Crystal record: Hf2SnSiO8 (Pmm2)

This crystal was derived from GeSiO4 (Pmma; itself made from SiO2 by substitution) by replacing Ge by Ti, then replacing Ti by Hf, then replacing 50% of the Si by Sn in an ordered pattern.

Method
The geometry is from PBE (Quantum ESPRESSO, 80 Ry cutoff) under symmetry constraints. Single-point runs followed with the hybrid HSE06@PBE (GPAW). Values from the machine-learned potential SevenNet-l3i5 follow a separate relaxation.

Computing times, on virtual CPUs of a shared server
Method | k-points | One run
PBE (Quantum ESPRESSO) | 5×5×3 | 2.5 min on 8 CPUs
r2SCAN (VASP) | 5×5×3 | not given
HSE06@PBE (GPAW) | 3×3×2 | not given
SevenNet-l3i5 | n/a | 2.1 s on 1 CPU
One run is the wall time to compute the 12-atom cell from scratch, at fixed geometry with those k-points, plus any analysis of its bands, orbitals and charges, which differs between methods.

A machine-learned potential finds that this structure, once disturbed, distorts and gains at least 11 meV per atom.

Structure
data_Hf2SnSiO8
_symmetry_space_group_name_H-M 'Pmm2'
_symmetry_Int_Tables_number 25
_cell_length_a 6.001
_cell_length_b 6.097
_cell_length_c 8.646
_cell_angle_alpha 90
_cell_angle_beta 90
_cell_angle_gamma 90
loop_
_atom_site_label
_atom_site_fract_x
_atom_site_fract_y
_atom_site_fract_z
O1 0.225 0 0.5193
O2 0.5 0.2497 0.263
O3 0.2481 0.5 0.9872
O4 0 0.2239 0.7301
Sn1 0.5 0 0.4009
Si1 0 0 0.6257
Hf1 0.5 0.5 0.1274
Hf2 0 0.5 0.8466

Stability
At 0 K, SevenNet-l3i5 finds it unstable, with imaginary vibration at the zone centre (down to 72i cm⁻¹).

Properties
Band gap (eV): PBE gives 3.41, HSE06@PBE gives 5.18
Formation energy (eV/atom): PBE gives −2.595, SevenNet-l3i5 gives −2.651
Volume per atom (Å³): PBE gives 26.36, SevenNet-l3i5 gives 26.37

In PBE the gap is nearly direct; the valence edge is mainly O p.